Relaxed structures: Ga3AlPAs3

One point defect at a time was put into Ga3AlPAs3: P vacancy; P-on-As antisite (next to 1 Al and 3 Ga). The perfect cell has 32 atoms. Its lattice was held, and the atoms relaxed.

A neutral P vacancy in Ga3AlPAs3 (R3m), 32-atom cell, relaxed in PBEsol (VASP):
{"group": "R3m", "cell": {"a": 7.933, "c": 38.881}, "sites": [["Al", "3a", 0, 0, 0.0004], ["Al", "9b", 0.169, 0.338, 0.3351], ["As", "3a", 0, 0, 0.0634], ["As", "3a", 0, 0, 0.3144], ["As", "3a", 0, 0, 0.5607], ["As", "9b", 0.0001, 0.5, 0.312], ["As", "9b", 0.0016, 0.5008, 0.5597], ["As", "9b", 0.1747, 0.3494, 0.399], ["Ga", "3a", 0, 0, 0.2492], ["Ga", "3a", 0, 0, 0.4978], ["Ga", "3a", 0, 0, 0.7661], ["Ga", "9b", 0.1667, 0.3334, 0.5821], ["Ga", "9b", 0.169, 0.338, 0.0835], ["Ga", "9b", 0.1709, 0.3417, 0.8294], ["P", "9b", 0.1679, 0.3357, 0.1443]]}

A neutral P-on-As antisite (next to 1 Al and 3 Ga) in Ga3AlPAs3 (R3m), 32-atom cell, relaxed in PBEsol (VASP):
{"group": "R3m", "cell": {"a": 7.933, "c": 38.881}, "sites": [["Al", "3a", 0, 0, 0.5025], ["Al", "9b", 0.1669, 0.3338, 0.8338], ["As", "3a", 0, 0, 0.0612], ["As", "3a", 0, 0, 0.8124], ["As", "9b", 0.0003, 0.5001, 0.5637], ["As", "9b", 0.1667, 0.3334, 0.3946], ["As", "9b", 0.1676, 0.3352, 0.1461], ["Ga", "3a", 0, 0, 0.2518], ["Ga", "3a", 0, 0, 0.7494], ["Ga", "3a", 0, 0, 0.9976], ["Ga", "9b", 0, 0.5, 0.9981], ["Ga", "9b", 0.0067, 0.5033, 0.2515], ["Ga", "9b", 0.167, 0.334, 0.0828], ["P", "3a", 0, 0, 0.3125], ["P", "3a", 0, 0, 0.564], ["P", "9b", 0.0012, 0.5006, 0.3122]]}
